Na2CaVF7 (Imma)

The starting structure is that of Na2MgVF7 (Imma), with Mg replaced by Ca.

Method
VASP relaxed the atoms and the lattice in PBE+U, with PBE PAW potentials (F, Na_pv, Ca_pv, V_pv), a 520 eV cutoff, Gaussian smearing of 0.05 eV, U = 3.25 eV on V d and 4×4×4 k-points along the computed cell's own vectors. r2SCAN was run once at that geometry, with no U, from the same starting spins. The spins are collinear and spin–orbit coupling is left out, so no moment has an orbital part. An atom's moment is the part within a sphere round it, so the atoms' moments needn't add up to the cell's. In a test, such moments on V to Ni lay typically 0.2 to 0.4 μB from measured ordered moments. In a test, a search of spin orders like the one below ended with antiparallel spins for three in four known antiferromagnets, and with parallel ones for seven in eight ferromagnets.

Computing times, on virtual CPUs of a shared server
Method | k-points | Work | Runs | Total CPU time
PBE+U (VASP) | 4×4×4 | 1 cell of 22 atoms, relaxed | 3 | 2.1 h
r2SCAN (VASP) | 4×4×4 | 1 cell of 22 atoms, fixed geometry | 1 | 1.9 h
A total includes any relaxation, mostly from another method's geometry, and further runs for band edges, spin states, other properties or references, whose cells and meshes can differ.

A machine-learned potential finds that the relaxed structure, once disturbed, distorts and gains about 17 meV per atom or more. The PBE+U formation energy is against the pure elements, each relaxed by the same method but with no U on V. It includes the fitted corrections of Wang et al. (2021) that the Materials Project uses: −0.462 eV for each F and −1.700 eV for each V. In a test on known compounds, such values lay typically 0.05 eV per atom from measured enthalpies, and over 0.18 in one case of ten. It doesn't show whether the crystal is stable against other compounds.

Structure
The crystal is orthorhombic, Imma (No. 74), with a = 7.789 Å, b = 11.021 Å, c = 7.779 Å. These and the sites are of the conventional cell, and the computed one has 22 atoms.

Element | Site | Position | Spin moment in PBE+U (μB) | Spin moment in r2SCAN (μB)
F | 8h | 0, 0.0725, 0.7327 | 0.00 | 0.00
F | 16j | 0.3102, 0.1151, 0.0455 | 0.00 | 0.01
F | 4e | 0, 1/4, 0.1153 | 0.00 | 0.00
Na | 4a | 0, 0, 0 | 0.00 | 0.00
Na | 4d | 1/4, 1/4, 3/4 | 0.00 | 0.00
Ca | 4c | 1/4, 1/4, 1/4 | 0.00 | 0.00
V | 4b | 0, 0, 1/2 | 1.89 | 1.85

Results
Net spin moment of the 22-atom cell: PBE+U gives 4.00 μB, r2SCAN gives 4.00 μB
Formation energy: PBE+U gives −3.403 eV/atom
Volume: PBE+U gives 15.18 Å³ per atom

In PBE+U the state given has parallel spins, and a gap at the computed k-points. Its spins started with sizes of 3 μB on V. The crystal was first relaxed from a start with parallel spins, and one other pattern of signs was then tried at that geometry. The first state is the one given. The other had antiparallel spins that cancel, and lay within 1 meV per atom of V of it, above or below. So small a difference leaves the true order open. The relaxation kept the symmetry of the atoms and their starting spins. Any distortions of under 0.02 Å were then averaged out.